Crystal record: ZrTi5Co4Si6 (Amm2)

ZrTi5Co4Si6 was built from Zr3Co2Si3 (Cmcm) by replacing 83.3% of the Zr by Ti in an ordered pattern.

Method
The DFT code relaxed the cell in r2SCAN, with the DFT code's soft PAW datasets, plane waves to 500 eV, Gaussian smearing of 0.1 eV. A copy was also relaxed with the hybrid HSE06 and PBEsol.

Computing times, on virtual CPUs of a shared AMD EPYC server
Method | k-points | One run
r2SCAN | 10×10×3 | 4.1 min on 1 CPU
PBEsol | 10×10×3 | 2.4 min on 1 CPU
r2SCAN+rVV10 | 10×10×3 | 6.1 min on 2 CPUs
HSE06 | 10×10×3 | 2.2 min on 12 CPUs
HSE12s | 10×10×3 | 2.3 min on 12 CPUs
One run is the wall time to compute the 16-atom cell from scratch, at fixed geometry with those k-points, plus any analysis of its bands, orbitals and charges, which differs between methods.

The properties listed below are for a state with no moment on Co. HSE06 tends to make a metal's bands too wide and its moments too large, so a GGA is often nearer to measurement. The density of states is a broadened average over interpolated bands, and can be 20% or more from the value at the Fermi level itself.

Properties
Formation energy (eV/atom): r2SCAN gives −0.758, HSE06 gives −0.684, PBEsol gives −0.857
Volume per atom (Å³): r2SCAN gives 13.75, HSE06 gives 13.57, PBEsol gives 13.57
Density of states within 0.4 eV of E_F (states/eV per atom): r2SCAN gives 0.73, HSE06 gives 0.49, PBEsol gives 0.78

It has no band gap in r2SCAN, and the states at the Fermi level are mainly Ti d and Co d. It has none in HSE06 or HSE12s either.

Stability
At 0 K, the machine-learned potential MACE-MPA-0 finds no imaginary vibration in a supercell of 64 atoms. Its r2SCAN energy of mixing from Zr3Co2Si3 and Ti3Co2Si3 in the Cmcm structure is +7 meV/atom.

Structure
The crystal is orthorhombic, Amm2 (No. 38), with a = 12.327 Å, b = 3.663 Å, c = 9.748 Å. Its sites are Si 2b (1/2, 0, 0.850), 2a (0, 0, 0.157), 4c (0.2877, 0, 0.107), 4c (0.2026, 0, 0.892); Co 4c (0.1644, 0, 0.276), 4c (0.3293, 0, 0.725); Zr 2b (1/2, 0, 0.141); Ti 2a (0, 0, 0.858), 4c (0.3605, 0, 0.426), 4c (0.1325, 0, 0.571).